Computed properties of Y3InCu4O8 (R-3m)

Y3InCu4O8 was derived from YCuO2 (R-3m) by replacing 25% of the Y by In in an ordered pattern.

The geometry is from r2SCAN (VASP, 520 eV cutoff) under symmetry constraints. Single-point runs followed with G0W0@r2SCAN (VASP).

Computing times, on virtual CPUs of a shared AMD EPYC server
Method | k-points | One run
r2SCAN (VASP) | 5×5×5 | 4.1 min on 8 CPUs
HSE06 (VASP) | 3×3×3 | 13 min on 16 CPUs
G0W0@r2SCAN (VASP) | 2×2×2 | 7.8 min on 16 CPUs
One run is the wall time to compute the 16-atom cell from scratch, at fixed geometry with those k-points, plus any analysis of its bands, orbitals and charges, which differs between methods.

The G0W0@r2SCAN gap is rough, as its basis and k-mesh aren't fully converged. For the thermal conductivity, force constants were fitted to randomly displaced supercells, with k-meshes of their own, for the phonons' Boltzmann equation with three-phonon, four-phonon and isotope scattering. The crystal is perfect, ordered and at its 0 K volume, and conduction and scattering by electrons are left out. With r2SCAN or PBEsol, half of about 90 measured crystals came within a fifth and nine in ten within a factor of 2, not counting the softest and most anharmonic, for which no value is given. Where no program gave Born charges under r2SCAN, PBEsol's were used, which in eleven tests changed a value by up to 4%. A random alloy can conduct several times less than an ordered one, and tens of times less if its masses differ widely.

data_Y3InCu4O8
_symmetry_space_group_name_H-M 'R-3m'
_symmetry_Int_Tables_number 166
_cell_length_a 6.965
_cell_length_b 6.965
_cell_length_c 17.124
_cell_angle_alpha 90
_cell_angle_beta 90
_cell_angle_gamma 120
loop_
_atom_site_label
_atom_site_fract_x
_atom_site_fract_y
_atom_site_fract_z
O1 0.3243 0.1621 0.0605
O2 0 0 0.3935
Cu1 0 0.5 0.5
Cu2 0 0 0.5
In1 0 0 0
Y1 0 0.5 0

At 0 K, r2SCAN finds a vibration that is very soft or unstable, though PBEsol in the program VASP finds no imaginary vibration at the zone centre. Its r2SCAN energy of mixing from YCuO2 and InCuO2 in the R-3m structure is +20 meV/atom.

Band gap (eV): r2SCAN gives 2.10, G0W0@r2SCAN gives 2.89
Formation energy (eV/atom): r2SCAN gives −2.299
Volume per atom (Å³): r2SCAN gives 14.99
Mean lattice thermal conductivity at 300 K (W/(m K)): r2SCAN gives 12.2

In r2SCAN the valence edge is mainly Cu d. PBEsol in the program VASP disagrees on the mean lattice thermal conductivity at 300 K, giving 7.3 W/(m K).